Relaxed structures: LuRu3C

Biaxial strain was applied to LuRu3C in the (110) plane. Positive strain is tensile. Indices refer to the conventional cell of the ordered crystal (Pm-3m). The atoms and the rest of the lattice relaxed, so that the only stress is the imposed one.

LuRu3C (Pm-3m), relaxed in r2SCAN (our DFT code):
{"group": "Pm-3m", "cell": {"a": 4.106}, "sites": [["C", "1b", 0.5, 0.5, 0.5], ["Lu", "1a", 0, 0, 0], ["Ru", "3c", 0, 0.5, 0.5]]}

LuRu3C (Pm-3m), relaxed in PBEsol (VASP):
{"group": "Pm-3m", "cell": {"a": 4.083}, "sites": [["C", "1b", 0.5, 0.5, 0.5], ["Lu", "1a", 0, 0, 0], ["Ru", "3c", 0, 0.5, 0.5]]}

LuRu3C (Pm-3m), relaxed in LDA (our DFT code):
{"group": "Pm-3m", "cell": {"a": 4.052}, "sites": [["C", "1b", 0.5, 0.5, 0.5], ["Lu", "1a", 0, 0, 0], ["Ru", "3c", 0, 0.5, 0.5]]}

LuRu3C (Pm-3m), -2.4% biaxial strain in the (110) plane, relaxed in r2SCAN (our DFT code):
{"group": "Cmmm", "cell": {"a": 5.667, "b": 5.912, "c": 4.007}, "sites": [["C", "2c", 0, 0.5, 0.5], ["Lu", "2a", 0, 0, 0], ["Ru", "2b", 0, 0.5, 0], ["Ru", "4f", 0.25, 0.25, 0.5]]}

LuRu3C (Pm-3m), -2.4% biaxial strain in the (110) plane, relaxed in PBEsol (VASP):
{"group": "Cmmm", "cell": {"a": 5.635, "b": 5.881, "c": 3.985}, "sites": [["C", "2c", 0, 0.5, 0.5], ["Lu", "2a", 0, 0, 0], ["Ru", "2b", 0, 0.5, 0], ["Ru", "4f", 0.25, 0.25, 0.5]]}

LuRu3C (Pm-3m), -1.2% biaxial strain in the (110) plane, relaxed in r2SCAN (our DFT code):
{"group": "Cmmm", "cell": {"a": 5.737, "b": 5.857, "c": 4.057}, "sites": [["C", "2c", 0, 0.5, 0.5], ["Lu", "2a", 0, 0, 0], ["Ru", "2b", 0, 0.5, 0], ["Ru", "4f", 0.25, 0.25, 0.5]]}

LuRu3C (Pm-3m), -1.2% biaxial strain in the (110) plane, relaxed in PBEsol (VASP):
{"group": "Cmmm", "cell": {"a": 5.704, "b": 5.825, "c": 4.034}, "sites": [["C", "2c", 0, 0.5, 0.5], ["Lu", "2a", 0, 0, 0], ["Ru", "2b", 0, 0.5, 0], ["Ru", "4f", 0.25, 0.25, 0.5]]}

LuRu3C (Pm-3m), +1.2% biaxial strain in the (110) plane, relaxed in r2SCAN (our DFT code):
{"group": "Cmmm", "cell": {"a": 5.76, "b": 5.876, "c": 4.155}, "sites": [["C", "2c", 0, 0.5, 0.5], ["Lu", "2a", 0, 0, 0], ["Ru", "2b", 0, 0.5, 0], ["Ru", "4f", 0.25, 0.25, 0.5]]}

LuRu3C (Pm-3m), +1.2% biaxial strain in the (110) plane, relaxed in PBEsol (VASP):
{"group": "Cmmm", "cell": {"a": 5.726, "b": 5.843, "c": 4.132}, "sites": [["C", "2c", 0, 0.5, 0.5], ["Lu", "2a", 0, 0, 0], ["Ru", "2b", 0, 0.5, 0], ["Ru", "4f", 0.25, 0.25, 0.5]]}

LuRu3C (Pm-3m), +2.4% biaxial strain in the (110) plane, relaxed in r2SCAN (our DFT code):
{"group": "Cmmm", "cell": {"a": 5.715, "b": 5.946, "c": 4.204}, "sites": [["C", "2c", 0, 0.5, 0.5], ["Lu", "2a", 0, 0, 0], ["Ru", "2b", 0, 0.5, 0], ["Ru", "4f", 0.25, 0.25, 0.5]]}

LuRu3C (Pm-3m), +2.4% biaxial strain in the (110) plane, relaxed in PBEsol (VASP):
{"group": "Cmmm", "cell": {"a": 5.681, "b": 5.912, "c": 4.181}, "sites": [["C", "2c", 0, 0.5, 0.5], ["Lu", "2a", 0, 0, 0], ["Ru", "2b", 0, 0.5, 0], ["Ru", "4f", 0.25, 0.25, 0.5]]}

LuRu3C (Pm-3m), +2.4% biaxial strain in the (110) plane, relaxed in LDA (our DFT code):
{"group": "Cmmm", "cell": {"a": 5.637, "b": 5.868, "c": 4.149}, "sites": [["C", "2c", 0, 0.5, 0.5], ["Lu", "2a", 0, 0, 0], ["Ru", "2b", 0, 0.5, 0], ["Ru", "4f", 0.25, 0.25, 0.5]]}

LuRu3C (Pm-3m), +2.4% biaxial strain in the (110) plane, other dimensions held, relaxed in r2SCAN (our DFT code):
{"group": "Cmmm", "cell": {"a": 5.807, "b": 5.946, "c": 4.204}, "sites": [["C", "2c", 0, 0.5, 0.5], ["Lu", "2a", 0, 0, 0], ["Ru", "2b", 0, 0.5, 0], ["Ru", "4f", 0.25, 0.25, 0.5]]}

LuRu3C (Pm-3m), +2.4% biaxial strain in the (110) plane, other dimensions held, relaxed in PBEsol (VASP):
{"group": "Cmmm", "cell": {"a": 5.774, "b": 5.912, "c": 4.181}, "sites": [["C", "2c", 0, 0.5, 0.5], ["Lu", "2a", 0, 0, 0], ["Ru", "2b", 0, 0.5, 0], ["Ru", "4f", 0.25, 0.25, 0.5]]}
